Relaxed structures: YSc2Al

One point defect at a time was put into YSc2Al: Al vacancy; Sc-on-Al antisite. The perfect cell has 32 atoms. Its lattice was held, and the atoms relaxed.

YSc2Al (P4/mmm), relaxed in LDA+SOC (our DFT code):
{"group": "P4/mmm", "cell": {"a": 4.426, "c": 4.454}, "sites": [["Al", "1c", 0.5, 0.5, 0], ["Sc", "2e", 0, 0.5, 0.5], ["Y", "1a", 0, 0, 0]]}

A neutral Al vacancy in YSc2Al (P4/mmm), 32-atom cell, relaxed in r2SCAN (our DFT code):
{"group": "I4/mmm", "cell": {"a": 12.852, "c": 9.14}, "sites": [["Al", "2b", 0, 0, 0.5], ["Al", "4c", 0, 0.5, 0], ["Al", "8h", 0.2492, 0.2492, 0], ["Sc", "16k", 0.1229, 0.3771, 0.25], ["Sc", "16m", 0.1308, 0.1308, 0.2616], ["Y", "8i", 0, 0.2442, 0], ["Y", "8j", 0, 0.2492, 0.5]]}

A neutral Al vacancy in YSc2Al (P4/mmm), 32-atom cell, relaxed in PBEsol (VASP):
{"group": "I4/mmm", "cell": {"a": 12.68, "c": 9.037}, "sites": [["Al", "2b", 0, 0, 0.5], ["Al", "4c", 0, 0.5, 0], ["Al", "8h", 0.2495, 0.2495, 0], ["Sc", "16k", 0.1238, 0.3762, 0.25], ["Sc", "16m", 0.1303, 0.1303, 0.261], ["Y", "8i", 0, 0.243, 0], ["Y", "8j", 0, 0.2492, 0.5]]}

A neutral Al vacancy in YSc2Al (P4/mmm), 32-atom cell, relaxed in LDA+SOC (our DFT code):
{"group": "I4/mmm", "cell": {"a": 12.518, "c": 8.909}, "sites": [["Al", "2b", 0, 0, 0.5], ["Al", "4c", 0, 0.5, 0], ["Al", "8h", 0.2494, 0.2494, 0], ["Sc", "16k", 0.1238, 0.3762, 0.25], ["Sc", "16m", 0.1305, 0.1305, 0.2615], ["Y", "8i", 0, 0.2409, 0], ["Y", "8j", 0, 0.2489, 0.5]]}

A neutral Sc-on-Al antisite in YSc2Al (P4/mmm), 32-atom cell, relaxed in r2SCAN (our DFT code):
{"group": "I4/mmm", "cell": {"a": 12.852, "c": 9.14}, "sites": [["Al", "2b", 0, 0, 0.5], ["Al", "4c", 0, 0.5, 0], ["Al", "8h", 0.2495, 0.2495, 0], ["Sc", "2a", 0, 0, 0], ["Sc", "16k", 0.1227, 0.3773, 0.25], ["Sc", "16m", 0.1278, 0.1278, 0.254], ["Y", "8i", 0, 0.2507, 0], ["Y", "8j", 0, 0.252, 0.5]]}

A neutral Sc-on-Al antisite in YSc2Al (P4/mmm), 32-atom cell, relaxed in PBEsol (VASP):
{"group": "I4/mmm", "cell": {"a": 12.68, "c": 9.037}, "sites": [["Al", "2b", 0, 0, 0.5], ["Al", "4c", 0, 0.5, 0], ["Al", "8h", 0.2499, 0.2499, 0], ["Sc", "2a", 0, 0, 0], ["Sc", "16k", 0.123, 0.377, 0.25], ["Sc", "16m", 0.1276, 0.1276, 0.2532], ["Y", "8i", 0, 0.2512, 0], ["Y", "8j", 0, 0.2509, 0.5]]}

A neutral Sc-on-Al antisite in YSc2Al (P4/mmm), 32-atom cell, relaxed in LDA+SOC (our DFT code):
{"group": "I4/mmm", "cell": {"a": 12.518, "c": 8.909}, "sites": [["Al", "2b", 0, 0, 0.5], ["Al", "4c", 0, 0.5, 0], ["Al", "8h", 0.2499, 0.2499, 0.5], ["Sc", "2a", 0, 0, 0], ["Sc", "16k", 0.1228, 0.3772, 0.25], ["Sc", "16m", 0.1279, 0.1279, 0.2532], ["Y", "8i", 0, 0.2506, 0], ["Y", "8j", 0, 0.2502, 0.5]]}
